Orthorhombic Ag2NiSi2O6 from first principles

The starting structure is that of Na2ZnSi2O6 (Fdd2), with Zn replaced by Ni, and Na replaced by Ag.

Method
VASP relaxed the atoms and the lattice in PBE+U, with PBE PAW potentials (O, Si, Ni_pv, Ag), a 520 eV cutoff, Gaussian smearing of 0.05 eV, U = 6.2 eV on Ni d and 4×4×4 k-points along the computed cell's own vectors. r2SCAN was run once at that geometry, with no U, from the same starting spins. The spins are collinear and spin–orbit coupling is left out, so no moment has an orbital part. An atom's moment is the part within a sphere round it, so the atoms' moments needn't add up to the cell's. In a test, such moments on V to Ni lay typically 0.2 to 0.4 μB from measured ordered moments. In a test, a search of spin orders like the one below ended with antiparallel spins for three in four known antiferromagnets, and with parallel ones for seven in eight ferromagnets.

Computing times, on virtual CPUs of a shared server
Method | k-points | Work | Runs | Total CPU time
PBE+U (VASP) | 4×4×4 | 1 cell of 22 atoms, relaxed | 3 | 1.7 h
r2SCAN (VASP) | 4×4×4 | 1 cell of 22 atoms, fixed geometry | 1 | 69 min
A total includes any relaxation, mostly from another method's geometry, and further runs for band edges, spin states, other properties or references, whose cells and meshes can differ.

The PBE+U formation energy is against the pure elements, each relaxed by the same method but with no U on Ni. It includes the fitted corrections of Wang et al. (2021) that the Materials Project uses: −0.687 eV for each O and −2.541 eV for each Ni. In a test on known compounds, such values lay typically 0.05 eV per atom from measured enthalpies, and over 0.18 in one case of ten. It doesn't show whether the crystal is stable against other compounds.

Results
Property | Method and value
Net spin moment of the 22-atom cell | PBE+U gives 4.00 μB, r2SCAN gives 4.00 μB
Formation energy | PBE+U gives −2.025 eV/atom
Volume | PBE+U gives 13.91 Å³ per atom

In PBE+U the state given has parallel spins, and a gap at the computed k-points. Its spins started with sizes of 3 μB on Ni. The crystal was first relaxed from a start with parallel spins, and one other pattern of signs was then tried at that geometry. The first state is the one given. The other had antiparallel spins that cancel, and lay within 1 meV per atom of Ni of it, above or below. So small a difference leaves the true order open. The relaxation kept the symmetry of the atoms and their starting spins. Any distortions of under 0.02 Å were then averaged out.

Structure
The crystal is orthorhombic (Fdd2). Its 22-atom cell in JSON:
{"lattice_angstrom": [[-3.8611, 0.0, -3.6195], [3.8611, 0.0, -3.6195], [-3.8611, -10.9509, 0.0]], "species": ["O", "O", "O", "O", "O", "O", "O", "O", "O", "O", "O", "O", "Si", "Si", "Si", "Si", "Ni", "Ni", "Ag", "Ag", "Ag", "Ag"], "fractional": [[0.0862, 0.74, 0.0409], [0.74, 0.0862, 0.9591], [0.4491, 0.8771, 0.5409], [0.8771, 0.4491, 0.4591], [0.0269, 0.069, 0.2606], [0.069, 0.0269, 0.7394], [0.5584, 0.0375, 0.7606], [0.0375, 0.5584, 0.2394], [0.4816, 0.8093, 0.158], [0.8093, 0.4816, 0.842], [0.3896, 0.4013, 0.342], [0.4013, 0.3896, 0.658], [0.1661, 0.7949, 0.1709], [0.7949, 0.1661, 0.8291], [0.374, 0.087, 0.6709], [0.087, 0.374, 0.3291], [0.7482, 0.7482, 0.0], [0.4982, 0.4982, 0.5], [0.6469, 0.3351, 0.1454], [0.3351, 0.6469, 0.8546], [0.9397, 0.5422, 0.6454], [0.5422, 0.9397, 0.3546]]}

Spin moments in μB, in the same order of atoms:
PBE+U: 0.03 0.03 0.03 0.03 0.00 0.00 0.00 0.00 0.02 0.02 0.02 0.02 0.00 0.00 0.00 0.00 1.80 1.80 0.01 0.01 0.01 0.01
r2SCAN: 0.06 0.06 0.06 0.06 0.00 0.00 0.00 0.00 0.04 0.04 0.04 0.04 0.01 0.01 0.01 0.01 1.68 1.68 0.02 0.02 0.02 0.02